Relaxed structures: TeSe2

A uniaxial stress strained TeSe2 along [001]. Positive strain is tensile. The atoms and the rest of the lattice relaxed, so that the only stress is the imposed one.

TeSe2 (C2/m), relaxed in optB86b-vdW (VASP) (doubtful: it relaxed to a cell whose proportions differ from the given one's by over 8%):
{"group": "C2/m", "cell": {"a": 7.415, "b": 3.979, "c": 5.474, "beta": 91.78}, "sites": [["Se", "4i", 0.1215, 0.5, 0.6637], ["Te", "2a", 0, 0, 0]]}

TeSe2 (C2/m), relaxed in optPBE-vdW (VASP):
{"group": "C2/m", "cell": {"a": 7.985, "b": 4.031, "c": 5.444, "beta": 92.47}, "sites": [["Se", "4i", 0.1128, 0.5, 0.663], ["Te", "2a", 0, 0, 0]]}

TeSe2 (C2/m), relaxed in r2SCAN+D4 (VASP):
{"group": "C2/m", "cell": {"a": 8.149, "b": 3.946, "c": 5.322, "beta": 92.42}, "sites": [["Se", "4i", 0.1078, 0.5, 0.6602], ["Te", "2a", 0, 0, 0]]}

TeSe2 (C2/m), relaxed in optB88-vdW (CP2K):
{"group": "C2/m", "cell": {"a": 7.773, "b": 4.07, "c": 5.452, "beta": 92.41}, "sites": [["Se", "4i", 0.1184, 0.5, 0.6641], ["Te", "2a", 0, 0, 0]]}

TeSe2 (C2/m), -1% uniaxial strain along [001], relaxed in r2SCAN+D3(BJ) (our DFT code):
{"group": "C2/m", "cell": {"a": 8.136, "b": 3.953, "c": 5.282, "beta": 92.45}, "sites": [["Se", "4i", 0.1088, 0.5, 0.6599], ["Te", "2a", 0, 0, 0]]}

TeSe2 (C2/m), -1% uniaxial strain along [001], relaxed in rVV10 (our DFT code):
{"group": "C2/m", "cell": {"a": 7.762, "b": 4.071, "c": 5.435, "beta": 91.88}, "sites": [["Se", "4i", 0.1175, 0.5, 0.6622], ["Te", "2a", 0, 0, 0]]}

TeSe2 (C2/m), -1% uniaxial strain along [001], relaxed in optB86b-vdW (VASP) (doubtful: it relaxed to a cell whose proportions differ from the given one's by over 8%):
{"group": "C2/m", "cell": {"a": 7.47, "b": 3.993, "c": 5.421, "beta": 91.79}, "sites": [["Se", "4i", 0.1216, 0.5, 0.6632], ["Te", "2a", 0, 0, 0]]}

TeSe2 (C2/m), -1% uniaxial strain along [001], relaxed in optPBE-vdW (VASP):
{"group": "C2/m", "cell": {"a": 8.066, "b": 4.042, "c": 5.389, "beta": 92.55}, "sites": [["Se", "4i", 0.1127, 0.5, 0.6626], ["Te", "2a", 0, 0, 0]]}

TeSe2 (C2/m), -1% uniaxial strain along [001], relaxed in r2SCAN+D4 (VASP):
{"group": "C2/m", "cell": {"a": 8.25, "b": 3.955, "c": 5.269, "beta": 92.57}, "sites": [["Se", "4i", 0.1076, 0.5, 0.6598], ["Te", "2a", 0, 0, 0]]}

TeSe2 (C2/m), -1% uniaxial strain along [001], relaxed in HSE06+D3(BJ) (our DFT code) (doubtful: it relaxed to a cell whose proportions differ from the given one's by over 8%):
{"group": "C2/m", "cell": {"a": 7.509, "b": 3.9, "c": 5.29, "beta": 91.55}, "sites": [["Se", "4i", 0.1155, 0.5, 0.6599], ["Te", "2a", 0, 0, 0]]}

TeSe2 (C2/m), -1% uniaxial strain along [001], relaxed in optB88-vdW (CP2K):
{"group": "C2/m", "cell": {"a": 7.831, "b": 4.082, "c": 5.398, "beta": 92.45}, "sites": [["Se", "4i", 0.1185, 0.5, 0.6637], ["Te", "2a", 0, 0, 0]]}

TeSe2 (C2/m), +1% uniaxial strain along [001], relaxed in r2SCAN+D3(BJ) (our DFT code):
{"group": "C2/m", "cell": {"a": 7.952, "b": 3.935, "c": 5.387, "beta": 92.19}, "sites": [["Se", "4i", 0.109, 0.5, 0.6607], ["Te", "2a", 0, 0, 0]]}

TeSe2 (C2/m), +1% uniaxial strain along [001], relaxed in rVV10 (our DFT code):
{"group": "C2/m", "cell": {"a": 7.657, "b": 4.044, "c": 5.544, "beta": 91.9}, "sites": [["Se", "4i", 0.1172, 0.5, 0.6631], ["Te", "2a", 0, 0, 0]]}

TeSe2 (C2/m), +1% uniaxial strain along [001], relaxed in optB86b-vdW (VASP) (doubtful: it relaxed to a cell whose proportions differ from the given one's by over 8%):
{"group": "C2/m", "cell": {"a": 7.363, "b": 3.964, "c": 5.529, "beta": 91.8}, "sites": [["Se", "4i", 0.1214, 0.5, 0.6642], ["Te", "2a", 0, 0, 0]]}

TeSe2 (C2/m), +1% uniaxial strain along [001], relaxed in optPBE-vdW (VASP):
{"group": "C2/m", "cell": {"a": 7.91, "b": 4.021, "c": 5.497, "beta": 92.41}, "sites": [["Se", "4i", 0.1128, 0.5, 0.6635], ["Te", "2a", 0, 0, 0]]}

TeSe2 (C2/m), +1% uniaxial strain along [001], relaxed in r2SCAN+D4 (VASP):
{"group": "C2/m", "cell": {"a": 8.052, "b": 3.938, "c": 5.374, "beta": 92.28}, "sites": [["Se", "4i", 0.1079, 0.5, 0.6605], ["Te", "2a", 0, 0, 0]]}

TeSe2 (C2/m), +1% uniaxial strain along [001], relaxed in HSE06+D3(BJ) (our DFT code) (doubtful: it relaxed to a cell whose proportions differ from the given one's by over 8%):
{"group": "C2/m", "cell": {"a": 7.372, "b": 3.875, "c": 5.396, "beta": 91.37}, "sites": [["Se", "4i", 0.1153, 0.5, 0.6604], ["Te", "2a", 0, 0, 0]]}

TeSe2 (C2/m), +1% uniaxial strain along [001], relaxed in optB88-vdW (CP2K):
{"group": "C2/m", "cell": {"a": 7.717, "b": 4.057, "c": 5.506, "beta": 92.4}, "sites": [["Se", "4i", 0.1183, 0.5, 0.6645], ["Te", "2a", 0, 0, 0]]}

TeSe2 (C2/m), +2% uniaxial strain along [001], relaxed in r2SCAN+D3(BJ) (our DFT code):
{"group": "C2/m", "cell": {"a": 7.863, "b": 3.926, "c": 5.441, "beta": 92.09}, "sites": [["Se", "4i", 0.109, 0.5, 0.6611], ["Te", "2a", 0, 0, 0]]}

TeSe2 (C2/m), +2% uniaxial strain along [001], relaxed in rVV10 (our DFT code):
{"group": "C2/m", "cell": {"a": 7.61, "b": 4.03, "c": 5.599, "beta": 91.91}, "sites": [["Se", "4i", 0.1169, 0.5, 0.6635], ["Te", "2a", 0, 0, 0]]}

TeSe2 (C2/m), +2% uniaxial strain along [001], relaxed in optB86b-vdW (VASP) (doubtful: it relaxed to a cell whose proportions differ from the given one's by over 8%):
{"group": "C2/m", "cell": {"a": 7.317, "b": 3.95, "c": 5.584, "beta": 91.84}, "sites": [["Se", "4i", 0.1211, 0.5, 0.6647], ["Te", "2a", 0, 0, 0]]}

TeSe2 (C2/m), +2% uniaxial strain along [001], relaxed in optPBE-vdW (VASP):
{"group": "C2/m", "cell": {"a": 7.838, "b": 4.009, "c": 5.552, "beta": 92.37}, "sites": [["Se", "4i", 0.1128, 0.5, 0.6639], ["Te", "2a", 0, 0, 0]]}

TeSe2 (C2/m), +2% uniaxial strain along [001], relaxed in r2SCAN+D4 (VASP):
{"group": "C2/m", "cell": {"a": 7.965, "b": 3.929, "c": 5.427, "beta": 92.18}, "sites": [["Se", "4i", 0.1079, 0.5, 0.661], ["Te", "2a", 0, 0, 0]]}

TeSe2 (C2/m), +2% uniaxial strain along [001], relaxed in HSE06+D3(BJ) (our DFT code):
{"group": "C2/m", "cell": {"a": 7.316, "b": 3.862, "c": 5.449, "beta": 91.37}, "sites": [["Se", "4i", 0.1149, 0.5, 0.6609], ["Te", "2a", 0, 0, 0]]}

TeSe2 (C2/m), +2% uniaxial strain along [001], relaxed in optB88-vdW (CP2K):
{"group": "C2/m", "cell": {"a": 7.667, "b": 4.045, "c": 5.561, "beta": 92.4}, "sites": [["Se", "4i", 0.1181, 0.5, 0.665], ["Te", "2a", 0, 0, 0]]}

TeSe2 (C2/m), +2% uniaxial strain along [001], other dimensions held, relaxed in r2SCAN+D3(BJ) (our DFT code):
{"group": "C2/m", "cell": {"a": 8.043, "b": 3.944, "c": 5.442, "beta": 92.37}, "sites": [["Se", "4i", 0.1063, 0.5, 0.6615], ["Te", "2a", 0, 0, 0]]}

TeSe2 (C2/m), +2% uniaxial strain along [001], other dimensions held, relaxed in rVV10 (our DFT code):
{"group": "C2/m", "cell": {"a": 7.712, "b": 4.057, "c": 5.6, "beta": 91.92}, "sites": [["Se", "4i", 0.1147, 0.5, 0.6635], ["Te", "2a", 0, 0, 0]]}

TeSe2 (C2/m), +2% uniaxial strain along [001], other dimensions held, relaxed in optB86b-vdW (VASP) (doubtful: it relaxed to a cell whose proportions differ from the given one's by over 8%):
{"group": "C2/m", "cell": {"a": 7.416, "b": 3.979, "c": 5.585, "beta": 91.83}, "sites": [["Se", "4i", 0.1186, 0.5, 0.6645], ["Te", "2a", 0, 0, 0]]}

TeSe2 (C2/m), +2% uniaxial strain along [001], other dimensions held, relaxed in optPBE-vdW (VASP):
{"group": "C2/m", "cell": {"a": 7.985, "b": 4.031, "c": 5.553, "beta": 92.52}, "sites": [["Se", "4i", 0.1101, 0.5, 0.6642], ["Te", "2a", 0, 0, 0]]}

TeSe2 (C2/m), +2% uniaxial strain along [001], other dimensions held, relaxed in r2SCAN+D4 (VASP):
{"group": "C2/m", "cell": {"a": 8.15, "b": 3.946, "c": 5.428, "beta": 92.48}, "sites": [["Se", "4i", 0.1052, 0.5, 0.6615], ["Te", "2a", 0, 0, 0]]}

TeSe2 (C2/m), +2% uniaxial strain along [001], other dimensions held, relaxed in HSE06+D3(BJ) (our DFT code) (doubtful: it relaxed to a cell whose proportions differ from the given one's by over 8%):
{"group": "C2/m", "cell": {"a": 7.436, "b": 3.887, "c": 5.45, "beta": 91.46}, "sites": [["Se", "4i", 0.1128, 0.5, 0.6611], ["Te", "2a", 0, 0, 0]]}

TeSe2 (C2/m), +2% uniaxial strain along [001], other dimensions held, relaxed in optB88-vdW (CP2K):
{"group": "C2/m", "cell": {"a": 7.771, "b": 4.07, "c": 5.562, "beta": 92.47}, "sites": [["Se", "4i", 0.1159, 0.5, 0.6651], ["Te", "2a", 0, 0, 0]]}
